Relaxed structures: Nb12AlSi5C6

In Nb12AlSi5C6, every Nb atom was replaced by Ti, Zr or Ta. Each began in the structure of Nb12AlSi5C6, and the atoms and the lattice relaxed within its symmetry.

Ti12AlSi5C6 (P-62m), relaxed in PBEsol (VASP):
{"group": "P-62m", "cell": {"a": 5.233, "c": 12.894}, "sites": [["Al", "1a", 0, 0, 0], ["C", "6i", 0, 0.667, 0.2523], ["Si", "2c", "1/3", "2/3", 0], ["Si", "3g", 0, 0.3328, 0.5], ["Ti", "2e", 0, 0, 0.3429], ["Ti", "4h", "1/3", "2/3", 0.3432], ["Ti", "6i", 0, 0.3365, 0.1624]]}

Zr12AlSi5C6 (P-62m), unstable to distortion according to a learned potential, relaxed in PBEsol (VASP):
{"group": "P-62m", "cell": {"a": 5.69, "c": 13.677}, "sites": [["Al", "1a", 0, 0, 0], ["C", "6i", 0, 0.6667, 0.2525], ["Si", "2c", "1/3", "2/3", 0], ["Si", "3g", 0, 0.3316, 0.5], ["Zr", "2e", 0, 0, 0.3458], ["Zr", "4h", "1/3", "2/3", 0.3462], ["Zr", "6i", 0, 0.3366, 0.1589]]}

Ta12AlSi5C6 (P-62m), relaxed in PBEsol (VASP):
{"group": "P-62m", "cell": {"a": 5.459, "c": 12.668}, "sites": [["Al", "1a", 0, 0, 0], ["C", "6i", 0, 0.6678, 0.2534], ["Si", "2c", "1/3", "2/3", 0], ["Si", "3g", 0, 0.3323, 0.5], ["Ta", "2e", 0, 0, 0.3473], ["Ta", "4h", "1/3", "2/3", 0.3494], ["Ta", "6i", 0, 0.339, 0.1588]]}

Zr12AlSi5C6 (P-62m), held on the lattice of Nb12AlSi5C6, relaxed in r2SCAN (VASP):
{"group": "P-62m", "cell": {"a": 5.545, "c": 12.616}, "sites": [["Al", "1a", 0, 0, 0], ["C", "6i", 0, 0.6666, 0.2516], ["Si", "2c", "1/3", "2/3", 0], ["Si", "3g", 0, 0.3316, 0.5], ["Zr", "2e", 0, 0, 0.3496], ["Zr", "4h", "1/3", "2/3", 0.3503], ["Zr", "6i", 0, 0.3369, 0.153]]}

Zr12AlSi5C6 (P-62m), held on the lattice of Nb12AlSi5C6, relaxed in PBEsol (VASP):
{"group": "P-62m", "cell": {"a": 5.472, "c": 12.699}, "sites": [["Al", "1a", 0, 0, 0], ["C", "6i", 0, 0.6668, 0.2515], ["Si", "2c", "1/3", "2/3", 0], ["Si", "3g", 0, 0.3318, 0.5], ["Zr", "2e", 0, 0, 0.349], ["Zr", "4h", "1/3", "2/3", 0.3495], ["Zr", "6i", 0, 0.337, 0.1536]]}
